Crystal record: BaSr2CaSe4 (Cmmm)

This crystal was modelled from Ba3CaSe4 (Cmmm) by replacing 66.7% of the Ba by Sr in an ordered pattern.

Structure relaxed by HSE06 in our DFT code. Also run on that structure: G0W0@HSE06 (VASP). Relaxed separately: r2SCAN (our DFT code) and the hybrid PBEsol0+SOC (our DFT code).

Computing times, on virtual CPUs of a shared Intel Xeon server
Method | k-points | One run
HSE06 (our DFT code) | 3×3×5 | 66 s on 2 CPUs
r2SCAN (our DFT code) | 4×4×6 | 3.7 min on 1 CPU
SCAN (GPAW) | 4×4×6 | not given
SCAN+rVV10 (VASP) | 4×4×6 | not given
PBEsol0+SOC (our DFT code) | 2×2×4 | 4.3 min on 2 CPUs
G0W0@HSE06 (VASP) | 2×2×4 | not given
evGW@r2SCAN (VASP) | 2×2×4 | not given
One run is the wall time to compute the 8-atom cell from scratch, at fixed geometry with those k-points, plus any analysis of its bands, orbitals and charges, which differs between methods. Semilocal runs correct the energies, forces and stresses of HSE06 (our DFT code) and PBEsol0+SOC (our DFT code) for a coarse k-mesh, and a single run's time leaves them out.

The G0W0@HSE06 gap is rough, as its basis and k-mesh aren't fully converged. PBEsol0 is a global hybrid on PBEsol.

Property | HSE06 | G0W0@HSE06 | r2SCAN | PBEsol0+SOC
Band gap (eV) | 2.89 | 3.52 | 2.45 | 3.26
Formation energy (eV/atom) | −2.239 | n/a | −2.348 | n/a
Volume per atom (Å³) | 30.98 | n/a | 31.02 | 29.96
Harmonic-mean hole mass (m_e) | n/a | n/a | 0.47 | n/a

In HSE06 the gap is nearly direct. evGW@r2SCAN tends to overestimate gaps. The self-consistent evGW@r2SCAN in the program VASP gives a band gap of 3.77 eV.

At 0 K, HSE06 finds no imaginary vibration at the zone centre.

The crystal is orthorhombic (Cmmm). Its primitive cell in extended XYZ format, in Å:
8
Lattice="4.4449 -6.2814 0 4.4449 6.2814 0 0 0 4.438" pbc="T T T"
Ca 4.445 0 0
Se 2.374 0 2.219
Se 6.516 0 2.219
Se 4.445 -3.034 0
Se 4.445 3.034 0
Ba 0 0 0
Sr 2.222 3.141 2.219
Sr 2.222 -3.141 2.219

Ba has 6 Se at 3.25 Å; Sr has 6 Se at 3.14 Å; Ca has 6 Se at 3.03 to 3.04 Å.